Relaxed structures: CdZn3O4

In CdZn3O4 at 12 GPa, every O atom was replaced by S, Se or Te. Each began in the structure of CdZn3O4, and the atoms and the lattice relaxed at 12 GPa within its symmetry.

CdZn3S4 (Cm), at 12 GPa, relaxed in PBE (VASP):
{"group": "Cm", "cell": {"a": 13.969, "b": 3.731, "c": 6.493, "beta": 117.15}, "sites": [["Cd", "2a", 0.0073, 0, 0.3347], ["S", "2a", 0.1849, 0.5, 0.0251], ["S", "2a", 0.2013, 0, 0.5318], ["S", "2a", 0.4247, 0, 0.0763], ["S", "2a", 0.4398, 0.5, 0.62], ["Zn", "2a", 0.0013, 0.5, 0.8382], ["Zn", "2a", 0.2433, 0, 0.9137], ["Zn", "2a", 0.2581, 0.5, 0.4206]]}

CdZn3Se4 (Cm), at 12 GPa, relaxed in PBE (VASP):
{"group": "Cm", "cell": {"a": 14.567, "b": 3.89, "c": 6.758, "beta": 116.72}, "sites": [["Cd", "2a", 0.011, 0, 0.3273], ["Se", "2a", 0.1821, 0.5, 0.0291], ["Se", "2a", 0.2031, 0, 0.5365], ["Se", "2a", 0.4221, 0, 0.0767], ["Se", "2a", 0.4426, 0.5, 0.6139], ["Zn", "2a", 0.2401, 0, 0.9166], ["Zn", "2a", 0.2612, 0.5, 0.425], ["Zn", "2a", 0.4984, 0, 0.8354]]}

CdZn3Te4 (Cm), at 12 GPa, relaxed in PBE (VASP):
{"group": "Cm", "cell": {"a": 14.723, "b": 4.216, "c": 6.794, "beta": 111.4}, "sites": [["Cd", "2a", 0.0245, 0, 0.2872], ["Te", "2a", 0.1705, 0.5, 0.0157], ["Te", "2a", 0.2153, 0, 0.5055], ["Te", "2a", 0.4003, 0, 0.1511], ["Te", "2a", 0.4637, 0.5, 0.6494], ["Zn", "2a", 0.2216, 0, 0.8761], ["Zn", "2a", 0.2871, 0.5, 0.4045], ["Zn", "2a", 0.4778, 0, 0.8711]]}
